Relaxed structures: Zn2Hg4Se5Te

Biaxial strain was applied to Zn2Hg4Se5Te in the (10-10) plane. Positive strain is tensile. Indices refer to the conventional cell of the ordered crystal (P3m1). The atoms and the rest of the lattice relaxed, so that the only stress is the imposed one.

Zn2Hg4Se5Te (P3m1), relaxed in SOGGA (VASP):
{"group": "P3m1", "cell": {"a": 4.234, "c": 21.094}, "sites": [["Hg", "1a", 0, 0, 0.5113], ["Hg", "1a", 0, 0, 0.8293], ["Hg", "1c", "2/3", "1/3", 0.0004], ["Hg", "1c", "2/3", "1/3", 0.3412], ["Se", "1a", 0, 0, 0.6361], ["Se", "1a", 0, 0, 0.9539], ["Se", "1c", "2/3", "1/3", 0.1258], ["Se", "1c", "2/3", "1/3", 0.4643], ["Se", "1c", "2/3", "1/3", 0.7833], ["Te", "1a", 0, 0, 0.2817], ["Zn", "1a", 0, 0, 0.1569], ["Zn", "1c", "2/3", "1/3", 0.6676]]}

Zn2Hg4Se5Te (P3m1), relaxed in r2SCAN+SOC (our DFT code):
{"group": "P3m1", "cell": {"a": 4.266, "c": 21.294}, "sites": [["Hg", "1a", 0, 0, 0.5112], ["Hg", "1a", 0, 0, 0.8294], ["Hg", "1c", "2/3", "1/3", 0], ["Hg", "1c", "2/3", "1/3", 0.3415], ["Se", "1a", 0, 0, 0.6357], ["Se", "1a", 0, 0, 0.9537], ["Se", "1c", "2/3", "1/3", 0.1252], ["Se", "1c", "2/3", "1/3", 0.4643], ["Se", "1c", "2/3", "1/3", 0.7834], ["Te", "1a", 0, 0, 0.282], ["Zn", "1a", 0, 0, 0.1571], ["Zn", "1c", "2/3", "1/3", 0.6681]]}

Zn2Hg4Se5Te (P3m1), relaxed in HISS (our DFT code):
{"group": "P3m1", "cell": {"a": 4.269, "c": 21.057}, "sites": [["Hg", "1a", 0, 0, 0.5093], ["Hg", "1a", 0, 0, 0.8293], ["Hg", "1c", "2/3", "1/3", 0.0004], ["Hg", "1c", "2/3", "1/3", 0.3395], ["Se", "1a", 0, 0, 0.6352], ["Se", "1a", 0, 0, 0.9544], ["Se", "1c", "2/3", "1/3", 0.1254], ["Se", "1c", "2/3", "1/3", 0.4644], ["Se", "1c", "2/3", "1/3", 0.7843], ["Te", "1a", 0, 0, 0.2832], ["Zn", "1a", 0, 0, 0.1587], ["Zn", "1c", "2/3", "1/3", 0.6675]]}

Zn2Hg4Se5Te (P3m1), +1% biaxial strain in the (10-10) plane, relaxed in r2SCAN (our DFT code):
{"group": "Cm", "cell": {"a": 7.319, "b": 4.318, "c": 21.566, "beta": 90.03}, "sites": [["Hg", "2a", 0.0001, 0, 0.8298], ["Hg", "2a", 0.0005, 0, 0.5118], ["Hg", "2a", 0.3318, 0, 0.0007], ["Hg", "2a", 0.335, 0, 0.3417], ["Se", "2a", 0.3367, 0, 0.7826], ["Se", "2a", 0.3368, 0, 0.1252], ["Se", "2a", 0.3373, 0, 0.4637], ["Se", "2a", 0.495, 0.5, 0.9533], ["Se", "2a", 0.4963, 0.5, 0.6355], ["Te", "2a", 0.4971, 0.5, 0.2814], ["Zn", "2a", 0.0024, 0, 0.1576], ["Zn", "2a", 0.331, 0, 0.6684]]}

Zn2Hg4Se5Te (P3m1), +1% biaxial strain in the (10-10) plane, relaxed in PBEsol (our DFT code):
{"group": "Cm", "cell": {"a": 7.269, "b": 4.288, "c": 21.371, "beta": 90.03}, "sites": [["Hg", "2a", 0.0002, 0, 0.8297], ["Hg", "2a", 0.0003, 0, 0.5115], ["Hg", "2a", 0.332, 0, 0.0006], ["Hg", "2a", 0.3347, 0, 0.3416], ["Se", "2a", 0.3368, 0, 0.783], ["Se", "2a", 0.337, 0, 0.4639], ["Se", "2a", 0.3371, 0, 0.1252], ["Se", "2a", 0.4953, 0.5, 0.9535], ["Se", "2a", 0.4962, 0.5, 0.6355], ["Te", "2a", 0.4969, 0.5, 0.2816], ["Zn", "2a", 0.0024, 0, 0.1575], ["Zn", "2a", 0.3311, 0, 0.6682]]}

Zn2Hg4Se5Te (P3m1), +1% biaxial strain in the (10-10) plane, relaxed in r2SCAN+SOC (our DFT code):
{"group": "Cm", "cell": {"a": 7.308, "b": 4.308, "c": 21.507, "beta": 90.04}, "sites": [["Hg", "2a", 0.1659, 0.5, 0.6581], ["Hg", "2a", 0.1678, 0.5, 0.9996], ["Hg", "2a", 0.4995, 0.5, 0.4884], ["Hg", "2a", 0.4999, 0.5, 0.1702], ["Se", "2a", 0.0035, 0, 0.3647], ["Se", "2a", 0.0045, 0, 0.0466], ["Se", "2a", 0.1629, 0.5, 0.8751], ["Se", "2a", 0.163, 0.5, 0.5361], ["Se", "2a", 0.1635, 0.5, 0.217], ["Te", "2a", 0.0032, 0, 0.7182], ["Zn", "2a", 0.1689, 0.5, 0.3316], ["Zn", "2a", 0.4974, 0.5, 0.8425]]}

Zn2Hg4Se5Te (P3m1), +1% biaxial strain in the (10-10) plane, relaxed in HISS (our DFT code):
{"group": "Cm", "cell": {"a": 7.328, "b": 4.311, "c": 21.27, "beta": 90.13}, "sites": [["Hg", "2a", 0.0006, 0, 0.5095], ["Hg", "2a", 0.0008, 0, 0.8297], ["Hg", "2a", 0.3286, 0, 0.3399], ["Hg", "2a", 0.3334, 0, 0.0007], ["Se", "2a", 0.3362, 0, 0.4641], ["Se", "2a", 0.3366, 0, 0.7841], ["Se", "2a", 0.3392, 0, 0.125], ["Se", "2a", 0.4972, 0.5, 0.6348], ["Se", "2a", 0.4973, 0.5, 0.9541], ["Te", "2a", 0.4933, 0.5, 0.283], ["Zn", "2a", 0.0053, 0, 0.159], ["Zn", "2a", 0.3316, 0, 0.6679]]}

Zn2Hg4Se5Te (P3m1), +2% biaxial strain in the (10-10) plane, relaxed in r2SCAN (our DFT code):
{"group": "Cm", "cell": {"a": 7.243, "b": 4.361, "c": 21.78, "beta": 90.06}, "sites": [["Hg", "2a", 0.0001, 0, 0.8301], ["Hg", "2a", 0.001, 0, 0.512], ["Hg", "2a", 0.3309, 0, 0.001], ["Hg", "2a", 0.3356, 0, 0.342], ["Se", "2a", 0.3398, 0, 0.7823], ["Se", "2a", 0.3403, 0, 0.1248], ["Se", "2a", 0.3409, 0, 0.4634], ["Se", "2a", 0.4909, 0.5, 0.953], ["Se", "2a", 0.493, 0.5, 0.6351], ["Te", "2a", 0.4938, 0.5, 0.2813], ["Zn", "2a", 0.0047, 0, 0.158], ["Zn", "2a", 0.3289, 0, 0.6688]]}

Zn2Hg4Se5Te (P3m1), +2% biaxial strain in the (10-10) plane, relaxed in PBEsol (our DFT code):
{"group": "Cm", "cell": {"a": 7.192, "b": 4.331, "c": 21.582, "beta": 90.07}, "sites": [["Hg", "2a", 0.0003, 0, 0.8301], ["Hg", "2a", 0.0006, 0, 0.5117], ["Hg", "2a", 0.3314, 0, 0.0009], ["Hg", "2a", 0.3351, 0, 0.3419], ["Se", "2a", 0.3401, 0, 0.7827], ["Se", "2a", 0.3405, 0, 0.4635], ["Se", "2a", 0.3407, 0, 0.1248], ["Se", "2a", 0.4913, 0.5, 0.9532], ["Se", "2a", 0.4928, 0.5, 0.635], ["Te", "2a", 0.4934, 0.5, 0.2815], ["Zn", "2a", 0.0047, 0, 0.1579], ["Zn", "2a", 0.3291, 0, 0.6685]]}

Zn2Hg4Se5Te (P3m1), +2% biaxial strain in the (10-10) plane, relaxed in r2SCAN+SOC (our DFT code):
{"group": "Cm", "cell": {"a": 7.232, "b": 4.351, "c": 21.72, "beta": 90.07}, "sites": [["Hg", "2a", 0.001, 0, 0.5118], ["Hg", "2a", 0.3313, 0, 0.0007], ["Hg", "2a", 0.3349, 0, 0.3422], ["Hg", "2a", 0.5, 0.5, 0.8302], ["Se", "2a", 0.3396, 0, 0.7827], ["Se", "2a", 0.3405, 0, 0.1245], ["Se", "2a", 0.3406, 0, 0.4635], ["Se", "2a", 0.4914, 0.5, 0.953], ["Se", "2a", 0.4932, 0.5, 0.6349], ["Te", "2a", 0.4937, 0.5, 0.2816], ["Zn", "2a", 0.0047, 0, 0.1578], ["Zn", "2a", 0.3292, 0, 0.6687]]}

Zn2Hg4Se5Te (P3m1), +2% biaxial strain in the (10-10) plane, relaxed in HISS (our DFT code):
{"group": "Cm", "cell": {"a": 7.251, "b": 4.354, "c": 21.48, "beta": 90.22}, "sites": [["Hg", "2a", 0, 0, 0.51], ["Hg", "2a", 0.0012, 0, 0.83], ["Hg", "2a", 0.3264, 0, 0.3405], ["Hg", "2a", 0.3335, 0, 0.0007], ["Se", "2a", 0.3389, 0, 0.4637], ["Se", "2a", 0.3399, 0, 0.7839], ["Se", "2a", 0.3438, 0, 0.1246], ["Se", "2a", 0.4943, 0.5, 0.9538], ["Se", "2a", 0.4946, 0.5, 0.6344], ["Te", "2a", 0.4879, 0.5, 0.2827], ["Zn", "2a", 0.0092, 0, 0.1591], ["Zn", "2a", 0.3302, 0, 0.6684]]}

Zn2Hg4Se5Te (P3m1), +3% biaxial strain in the (10-10) plane, relaxed in r2SCAN (our DFT code):
{"group": "Cm", "cell": {"a": 7.17, "b": 4.404, "c": 21.994, "beta": 90.09}, "sites": [["Hg", "2a", 0, 0, 0.1696], ["Hg", "2a", 0.1637, 0.5, 0.6578], ["Hg", "2a", 0.1699, 0.5, 0.9987], ["Hg", "2a", 0.4984, 0.5, 0.4877], ["Se", "2a", 0.01, 0, 0.3653], ["Se", "2a", 0.013, 0, 0.0473], ["Se", "2a", 0.1556, 0.5, 0.537], ["Se", "2a", 0.1566, 0.5, 0.8755], ["Se", "2a", 0.1573, 0.5, 0.218], ["Te", "2a", 0.0093, 0, 0.7189], ["Zn", "2a", 0.1729, 0.5, 0.3309], ["Zn", "2a", 0.4934, 0.5, 0.8416]]}

Zn2Hg4Se5Te (P3m1), +3% biaxial strain in the (10-10) plane, relaxed in PBEsol (our DFT code):
{"group": "Cm", "cell": {"a": 7.119, "b": 4.373, "c": 21.794, "beta": 90.1}, "sites": [["Hg", "2a", 0.0002, 0, 0.8304], ["Hg", "2a", 0.0011, 0, 0.512], ["Hg", "2a", 0.3307, 0, 0.0011], ["Hg", "2a", 0.3359, 0, 0.3422], ["Se", "2a", 0.343, 0, 0.7824], ["Se", "2a", 0.3439, 0, 0.1245], ["Se", "2a", 0.3439, 0, 0.4631], ["Se", "2a", 0.4874, 0.5, 0.9528], ["Se", "2a", 0.4898, 0.5, 0.6346], ["Te", "2a", 0.4902, 0.5, 0.2814], ["Zn", "2a", 0.0064, 0, 0.1583], ["Zn", "2a", 0.3275, 0, 0.6689]]}

Zn2Hg4Se5Te (P3m1), +3% biaxial strain in the (10-10) plane, relaxed in SOGGA (VASP):
{"group": "Cm", "cell": {"a": 7.091, "b": 4.361, "c": 21.726, "beta": 90.1}, "sites": [["Hg", "2a", 0.0004, 0, 0.8304], ["Hg", "2a", 0.0012, 0, 0.512], ["Hg", "2a", 0.3306, 0, 0.0013], ["Hg", "2a", 0.3359, 0, 0.3421], ["Se", "2a", 0.3437, 0, 0.7823], ["Se", "2a", 0.344, 0, 0.1246], ["Se", "2a", 0.3444, 0, 0.4631], ["Se", "2a", 0.487, 0.5, 0.9529], ["Se", "2a", 0.4895, 0.5, 0.6346], ["Te", "2a", 0.4897, 0.5, 0.2813], ["Zn", "2a", 0.0059, 0, 0.1583], ["Zn", "2a", 0.3279, 0, 0.6687]]}

Zn2Hg4Se5Te (P3m1), +3% biaxial strain in the (10-10) plane, relaxed in r2SCAN+SOC (our DFT code):
{"group": "Cm", "cell": {"a": 7.159, "b": 4.393, "c": 21.933, "beta": 90.1}, "sites": [["Hg", "2a", 0.0015, 0, 0.5121], ["Hg", "2a", 0.3307, 0, 0.0009], ["Hg", "2a", 0.3358, 0, 0.3425], ["Hg", "2a", 0.4998, 0.5, 0.8305], ["Se", "2a", 0.3424, 0, 0.7824], ["Se", "2a", 0.3434, 0, 0.1242], ["Se", "2a", 0.344, 0, 0.4632], ["Se", "2a", 0.4876, 0.5, 0.9527], ["Se", "2a", 0.4902, 0.5, 0.6345], ["Te", "2a", 0.4908, 0.5, 0.2815], ["Zn", "2a", 0.0064, 0, 0.1582], ["Zn", "2a", 0.3275, 0, 0.6691]]}

Zn2Hg4Se5Te (P3m1), +3% biaxial strain in the (10-10) plane, relaxed in HISS (our DFT code):
{"group": "Cm", "cell": {"a": 7.173, "b": 4.397, "c": 21.691, "beta": 90.18}, "sites": [["Hg", "2a", 0.0007, 0, 0.5108], ["Hg", "2a", 0.3316, 0, 0.3416], ["Hg", "2a", 0.3325, 0, 0.0003], ["Hg", "2a", 0.4997, 0.5, 0.8301], ["Se", "2a", 0.3419, 0, 0.7836], ["Se", "2a", 0.343, 0, 0.4635], ["Se", "2a", 0.3446, 0, 0.1242], ["Se", "2a", 0.4898, 0.5, 0.9534], ["Se", "2a", 0.4916, 0.5, 0.6341], ["Te", "2a", 0.4879, 0.5, 0.2827], ["Zn", "2a", 0.0085, 0, 0.1585], ["Zn", "2a", 0.3284, 0, 0.6689]]}

Zn2Hg4Se5Te (P3m1), +3% biaxial strain in the (10-10) plane, other dimensions held, relaxed in r2SCAN (our DFT code):
{"group": "Cm", "cell": {"a": 7.405, "b": 4.404, "c": 21.994, "beta": 90.0}, "sites": [["Hg", "2a", 0.0007, 0, 0.1705], ["Hg", "2a", 0.164, 0.5, 0.6585], ["Hg", "2a", 0.1688, 0.5, 0.9998], ["Hg", "2a", 0.4987, 0.5, 0.4887], ["Se", "2a", 0.0041, 0, 0.365], ["Se", "2a", 0.0063, 0, 0.0468], ["Se", "2a", 0.1611, 0.5, 0.5364], ["Se", "2a", 0.1629, 0.5, 0.8751], ["Se", "2a", 0.1631, 0.5, 0.2172], ["Te", "2a", 0.0032, 0, 0.7177], ["Zn", "2a", 0.1702, 0.5, 0.331], ["Zn", "2a", 0.4968, 0.5, 0.8417]]}

Zn2Hg4Se5Te (P3m1), +3% biaxial strain in the (10-10) plane, other dimensions held, relaxed in PBEsol (our DFT code):
{"group": "Cm", "cell": {"a": 7.354, "b": 4.373, "c": 21.794, "beta": 90.0}, "sites": [["Hg", "2a", 0.0009, 0, 0.5109], ["Hg", "2a", 0.3316, 0, 0.0001], ["Hg", "2a", 0.3357, 0, 0.3415], ["Hg", "2a", 0.4994, 0.5, 0.8295], ["Se", "2a", 0.337, 0, 0.7833], ["Se", "2a", 0.3372, 0, 0.1248], ["Se", "2a", 0.3385, 0, 0.4637], ["Se", "2a", 0.4941, 0.5, 0.9534], ["Se", "2a", 0.4958, 0.5, 0.6349], ["Te", "2a", 0.4965, 0.5, 0.2826], ["Zn", "2a", 0.0029, 0, 0.1582], ["Zn", "2a", 0.3302, 0, 0.6688]]}

Zn2Hg4Se5Te (P3m1), +3% biaxial strain in the (10-10) plane, other dimensions held, relaxed in r2SCAN+SOC (our DFT code):
{"group": "Cm", "cell": {"a": 7.388, "b": 4.393, "c": 21.933, "beta": 90.0}, "sites": [["Hg", "2a", 0.0013, 0, 0.5111], ["Hg", "2a", 0.3315, 0, 0.9999], ["Hg", "2a", 0.3352, 0, 0.3418], ["Hg", "2a", 0.4993, 0.5, 0.8296], ["Se", "2a", 0.3369, 0, 0.7833], ["Se", "2a", 0.3375, 0, 0.1245], ["Se", "2a", 0.3387, 0, 0.4638], ["Se", "2a", 0.494, 0.5, 0.9533], ["Se", "2a", 0.4959, 0.5, 0.6348], ["Te", "2a", 0.4965, 0.5, 0.2827], ["Zn", "2a", 0.0034, 0, 0.1581], ["Zn", "2a", 0.3299, 0, 0.669]]}

Zn2Hg4Se5Te (P3m1), +3% biaxial strain in the (10-10) plane, other dimensions held, relaxed in HISS (our DFT code):
{"group": "Cm", "cell": {"a": 7.393, "b": 4.397, "c": 21.691, "beta": 90.0}, "sites": [["Hg", "2a", 0.0008, 0, 0.8296], ["Hg", "2a", 0.3273, 0, 0.3399], ["Hg", "2a", 0.3331, 0, 0.0001], ["Hg", "2a", 0.5, 0.5, 0.5093], ["Se", "2a", 0.3374, 0, 0.4638], ["Se", "2a", 0.3379, 0, 0.7844], ["Se", "2a", 0.341, 0, 0.1245], ["Se", "2a", 0.4963, 0.5, 0.954], ["Se", "2a", 0.4966, 0.5, 0.6343], ["Te", "2a", 0.4915, 0.5, 0.2836], ["Zn", "2a", 0.0078, 0, 0.1593], ["Zn", "2a", 0.3303, 0, 0.6686]]}
